Relaxed structures: MgHg2Zn2Te5

The Zn and Hg atoms of MgHg2Zn2Te5 were arranged in different patterns on the sites that they share. All patterns used one cell of 20 atoms with 8 of these sites, and the atoms and the lattice relaxed.

MgHg2Zn2Te5 (R3m), R3m order with 43% unlike pairs, relaxed in r2SCAN (VASP):
{"group": "R3m", "cell": {"a": 4.499, "c": 55.308}, "sites": [["Hg", "3a", 0, 0, 0.5009], ["Hg", "3a", 0, 0, 0.7019], ["Mg", "3a", 0, 0, 0.2984], ["Te", "3a", 0, 0, 0.148], ["Te", "3a", 0, 0, 0.3488], ["Te", "3a", 0, 0, 0.5519], ["Te", "3a", 0, 0, 0.7528], ["Te", "3a", 0, 0, 0.9476], ["Zn", "3a", 0, 0, 0.1002], ["Zn", "3a", 0, 0, 0.8996]]}

MgHg2Zn2Te5 (R3m), R3m order with 43% unlike pairs, relaxed in PBEsol (VASP):
{"group": "R3m", "cell": {"a": 4.469, "c": 54.879}, "sites": [["Hg", "3a", 0, 0, 0.5007], ["Hg", "3a", 0, 0, 0.7021], ["Mg", "3a", 0, 0, 0.2985], ["Te", "3a", 0, 0, 0.1481], ["Te", "3a", 0, 0, 0.3492], ["Te", "3a", 0, 0, 0.5517], ["Te", "3a", 0, 0, 0.753], ["Te", "3a", 0, 0, 0.9473], ["Zn", "3a", 0, 0, 0.1002], ["Zn", "3a", 0, 0, 0.8992]]}

MgHg2Zn2Te5 (R3m), R3m order with 36% unlike pairs, relaxed in r2SCAN (VASP):
{"group": "R3m", "cell": {"a": 4.504, "c": 110.365}, "sites": [["Hg", "3a", 0, 0, 0.352], ["Hg", "3a", 0, 0, 0.4495], ["Hg", "3a", 0, 0, 0.5498], ["Hg", "3a", 0, 0, 0.9494], ["Mg", "3a", 0, 0, 0.1503], ["Mg", "3a", 0, 0, 0.6502], ["Te", "3a", 0, 0, 0.0755], ["Te", "3a", 0, 0, 0.1757], ["Te", "3a", 0, 0, 0.273], ["Te", "3a", 0, 0, 0.3776], ["Te", "3a", 0, 0, 0.4751], ["Te", "3a", 0, 0, 0.5754], ["Te", "3a", 0, 0, 0.6755], ["Te", "3a", 0, 0, 0.7732], ["Te", "3a", 0, 0, 0.8735], ["Te", "3a", 0, 0, 0.975], ["Zn", "3a", 0, 0, 0.0514], ["Zn", "3a", 0, 0, 0.249], ["Zn", "3a", 0, 0, 0.7493], ["Zn", "3a", 0, 0, 0.8496]]}

MgHg2Zn2Te5 (R3m), R3m order with 36% unlike pairs, relaxed in PBEsol (VASP):
{"group": "R3m", "cell": {"a": 4.476, "c": 109.5}, "sites": [["Hg", "3a", 0, 0, 0.3521], ["Hg", "3a", 0, 0, 0.4493], ["Hg", "3a", 0, 0, 0.5498], ["Hg", "3a", 0, 0, 0.9493], ["Mg", "3a", 0, 0, 0.1504], ["Mg", "3a", 0, 0, 0.6503], ["Te", "3a", 0, 0, 0.0755], ["Te", "3a", 0, 0, 0.1759], ["Te", "3a", 0, 0, 0.2731], ["Te", "3a", 0, 0, 0.3776], ["Te", "3a", 0, 0, 0.4749], ["Te", "3a", 0, 0, 0.5754], ["Te", "3a", 0, 0, 0.6757], ["Te", "3a", 0, 0, 0.7732], ["Te", "3a", 0, 0, 0.8736], ["Te", "3a", 0, 0, 0.9749], ["Zn", "3a", 0, 0, 0.0513], ["Zn", "3a", 0, 0, 0.249], ["Zn", "3a", 0, 0, 0.7492], ["Zn", "3a", 0, 0, 0.8497]]}

MgHg2Zn2Te5 (R3m), R3m order with 29% unlike pairs, relaxed in r2SCAN (VASP):
{"group": "R3m", "cell": {"a": 4.502, "c": 110.535}, "sites": [["Hg", "3a", 0, 0, 0.2496], ["Hg", "3a", 0, 0, 0.7496], ["Hg", "3a", 0, 0, 0.8502], ["Hg", "3a", 0, 0, 0.9514], ["Mg", "3a", 0, 0, 0.1484], ["Mg", "3a", 0, 0, 0.6522], ["Te", "3a", 0, 0, 0.0733], ["Te", "3a", 0, 0, 0.1737], ["Te", "3a", 0, 0, 0.2751], ["Te", "3a", 0, 0, 0.3755], ["Te", "3a", 0, 0, 0.4731], ["Te", "3a", 0, 0, 0.5733], ["Te", "3a", 0, 0, 0.6776], ["Te", "3a", 0, 0, 0.7752], ["Te", "3a", 0, 0, 0.8757], ["Te", "3a", 0, 0, 0.977], ["Zn", "3a", 0, 0, 0.0493], ["Zn", "3a", 0, 0, 0.3515], ["Zn", "3a", 0, 0, 0.4491], ["Zn", "3a", 0, 0, 0.5493]]}

MgHg2Zn2Te5 (R3m), R3m order with 29% unlike pairs, relaxed in PBEsol (VASP):
{"group": "R3m", "cell": {"a": 4.472, "c": 109.673}, "sites": [["Hg", "3a", 0, 0, 0.0487], ["Hg", "3a", 0, 0, 0.1498], ["Hg", "3a", 0, 0, 0.2505], ["Hg", "3a", 0, 0, 0.7504], ["Mg", "3a", 0, 0, 0.3477], ["Mg", "3a", 0, 0, 0.8515], ["Te", "3a", 0, 0, 0.0232], ["Te", "3a", 0, 0, 0.1243], ["Te", "3a", 0, 0, 0.2249], ["Te", "3a", 0, 0, 0.3222], ["Te", "3a", 0, 0, 0.4267], ["Te", "3a", 0, 0, 0.5271], ["Te", "3a", 0, 0, 0.6243], ["Te", "3a", 0, 0, 0.725], ["Te", "3a", 0, 0, 0.8262], ["Te", "3a", 0, 0, 0.9267], ["Zn", "3a", 0, 0, 0.4506], ["Zn", "3a", 0, 0, 0.5512], ["Zn", "3a", 0, 0, 0.6483], ["Zn", "3a", 0, 0, 0.9506]]}

MgHg2Zn2Te5 (R3m), R3m order with 21% unlike pairs, relaxed in r2SCAN (VASP):
{"group": "R3m", "cell": {"a": 4.504, "c": 110.468}, "sites": [["Hg", "3a", 0, 0, 0.25], ["Hg", "3a", 0, 0, 0.4479], ["Hg", "3a", 0, 0, 0.8504], ["Hg", "3a", 0, 0, 0.9518], ["Mg", "3a", 0, 0, 0.1486], ["Mg", "3a", 0, 0, 0.6526], ["Te", "3a", 0, 0, 0.0739], ["Te", "3a", 0, 0, 0.1739], ["Te", "3a", 0, 0, 0.2754], ["Te", "3a", 0, 0, 0.376], ["Te", "3a", 0, 0, 0.4735], ["Te", "3a", 0, 0, 0.5737], ["Te", "3a", 0, 0, 0.678], ["Te", "3a", 0, 0, 0.7716], ["Te", "3a", 0, 0, 0.876], ["Te", "3a", 0, 0, 0.9774], ["Zn", "3a", 0, 0, 0.0499], ["Zn", "3a", 0, 0, 0.352], ["Zn", "3a", 0, 0, 0.5497], ["Zn", "3a", 0, 0, 0.7477]]}

MgHg2Zn2Te5 (R3m), R3m order with 21% unlike pairs, relaxed in PBEsol (VASP):
{"group": "R3m", "cell": {"a": 4.474, "c": 109.594}, "sites": [["Hg", "3a", 0, 0, 0.0484], ["Hg", "3a", 0, 0, 0.1495], ["Hg", "3a", 0, 0, 0.5523], ["Hg", "3a", 0, 0, 0.7501], ["Mg", "3a", 0, 0, 0.3473], ["Mg", "3a", 0, 0, 0.8513], ["Te", "3a", 0, 0, 0.0228], ["Te", "3a", 0, 0, 0.1239], ["Te", "3a", 0, 0, 0.2284], ["Te", "3a", 0, 0, 0.3218], ["Te", "3a", 0, 0, 0.4263], ["Te", "3a", 0, 0, 0.5267], ["Te", "3a", 0, 0, 0.6239], ["Te", "3a", 0, 0, 0.7246], ["Te", "3a", 0, 0, 0.8259], ["Te", "3a", 0, 0, 0.9261], ["Zn", "3a", 0, 0, 0.2524], ["Zn", "3a", 0, 0, 0.4503], ["Zn", "3a", 0, 0, 0.6479], ["Zn", "3a", 0, 0, 0.9501]]}
